Computed properties of KCuH2 (I-42d)

The starting structure is a calculated one from the Alexandria database (agm002835207).

Structure relaxed by HSE06 in our DFT code. Relaxed separately: r2SCAN (our DFT code) and the hybrid HSE12+SOC (our DFT code).

Computing times, on virtual CPUs of a shared AMD EPYC server
Method | k-points | One run
HSE06 (our DFT code) | 7×7×7 | 74 s on 4 CPUs
r2SCAN (our DFT code) | 7×7×7 | 46 s on 1 CPU
MS1 (VASP) | 7×7×7 | not given
mBJ (VASP) | 7×7×7 | not given
HSE12+SOC (our DFT code) | 3×3×3 | 3.5 min on 1 CPU
One run is the wall time to compute the 8-atom cell from scratch, at fixed geometry with those k-points, plus any analysis of its bands, orbitals and charges, which differs between methods. Semilocal runs correct the energies, forces and stresses of HSE12+SOC (our DFT code) for a coarse k-mesh, and a single run's time leaves them out.

HSE12 is a refit of the screened hybrid HSE06, with more exact exchange.

Property | Method and value
Band gap (eV) | HSE06 gives 3.42, r2SCAN gives 2.65, HSE12+SOC gives 3.80
Formation energy (eV/atom) | HSE06 gives −0.135, r2SCAN gives −0.150
Volume per atom (Å³) | HSE06 gives 13.74, r2SCAN gives 13.33, HSE12+SOC gives 13.72
Harmonic-mean electron mass (m_e) | HSE12+SOC gives 0.404
Harmonic-mean hole mass (m_e) | r2SCAN gives 0.67, HSE12+SOC gives 0.67
Highest TO phonon at Γ (cm⁻¹) | HSE06 gives 1641, r2SCAN gives 1713

In HSE06 the gap is indirect. mBJ in the program VASP disagrees on the harmonic-mean hole mass, giving 1.00 m_e. PBEsol+D3(BJ) in the program Quantum ESPRESSO disagrees on the volume per atom, giving 12.10 Å³.

At 0 K, HSE06 finds no imaginary vibration at the zone centre, though the machine-learned potential PET-MAD-S 1.6+D3(BJ) finds it unstable, with imaginary vibration at the zone centre (down to 80i cm⁻¹).

The crystal is tetragonal (I-42d). Its primitive cell in POSCAR format:
KCuH2
1.0
-2.6958 2.6958 3.7813
2.6958 -2.6958 3.7813
2.6958 2.6958 -3.7813
H K Cu
4 2 2
Direct
0.375 0.5583 0.6833
0.4417 0.125 0.8167
0.875 0.6917 0.3167
0.3083 0.625 0.1833
0 0 0
0.75 0.25 0.5
0.5 0.5 0
0.25 0.75 0.5